Relaxed structures: TaNbS2Te2

One point defect at a time was put into TaNbS2Te2: Te-on-Nb antisite; Te vacancy; Nb interstitial. The perfect cell has 24 atoms. Its lattice was held, and the atoms relaxed.

TaNbS2Te2 (P-6m2), relaxed in PBE+D3(BJ) (VASP):
{"group": "P-6m2", "cell": {"a": 3.448, "c": 12.315}, "sites": [["Nb", "1b", 0, 0, 0.5], ["S", "2i", "2/3", "1/3", 0.3778], ["Ta", "1a", 0, 0, 0], ["Te", "2h", "1/3", "2/3", 0.1566]]}

A neutral Te-on-Nb antisite in TaNbS2Te2 (P-6m2), 24-atom cell, relaxed in PBE+D3(BJ) (VASP):
{"group": "Amm2", "cell": {"a": 12.315, "b": 6.897, "c": 11.945}, "sites": [["Nb", "2a", 0, 0, 0.4939], ["Nb", "4d", 0, 0.2435, 0.255], ["S", "4c", 0.1207, 0, 0.666], ["S", "4c", 0.1238, 0, 0.1781], ["S", "8f", 0.1319, 0.226, 0.4137], ["Ta", "2b", 0.5, 0, 0.0029], ["Ta", "2b", 0.5, 0, 0.5017], ["Ta", "4e", 0.5, 0.2457, 0.251], ["Te", "2a", 0, 0, 0.9613], ["Te", "4c", 0.3433, 0, 0.3345], ["Te", "4c", 0.3461, 0, 0.8346], ["Te", "8f", 0.3437, 0.2499, 0.0851]]}

A neutral Te vacancy in TaNbS2Te2 (P-6m2), 24-atom cell, relaxed in PBE+D3(BJ) (VASP):
{"group": "P3m1", "cell": {"a": 6.897, "c": 12.315}, "sites": [["Nb", "1b", "1/3", "2/3", 0.4959], ["Nb", "3d", 0.3314, 0.1657, 0.4968], ["S", "1c", "2/3", "1/3", 0.3761], ["S", "1c", "2/3", "1/3", 0.619], ["S", "3d", 0.1663, 0.3325, 0.3731], ["S", "3d", 0.1676, 0.3351, 0.6186], ["Ta", "1b", "1/3", "2/3", 0.0038], ["Ta", "3d", 0.2885, 0.1442, 0.0064], ["Te", "1a", 0, 0, 0.8284], ["Te", "3d", 0.5025, 0.0051, 0.1575], ["Te", "3d", 0.5033, 0.0066, 0.8543]]}

A neutral Nb interstitial in TaNbS2Te2 (P-6m2), 24-atom cell, relaxed in PBE+D3(BJ) (VASP):
{"group": "P3m1", "cell": {"a": 6.897, "c": 12.315}, "sites": [["Nb", "1c", "2/3", "1/3", 0.4858], ["Nb", "1c", "2/3", "1/3", 0.7214], ["Nb", "3d", 0.1625, 0.325, 0.4918], ["S", "1a", 0, 0, 0.3687], ["S", "1a", 0, 0, 0.6185], ["S", "3d", 0.003, 0.5015, 0.6119], ["S", "3d", 0.0051, 0.5025, 0.3698], ["Ta", "1c", "2/3", "1/3", 0.0099], ["Ta", "3d", 0.1744, 0.3489, 0.0109], ["Te", "1b", "1/3", "2/3", 0.1691], ["Te", "1b", "1/3", "2/3", 0.8477], ["Te", "3d", 0.3216, 0.1608, 0.858], ["Te", "3d", 0.3332, 0.1666, 0.1615]]}
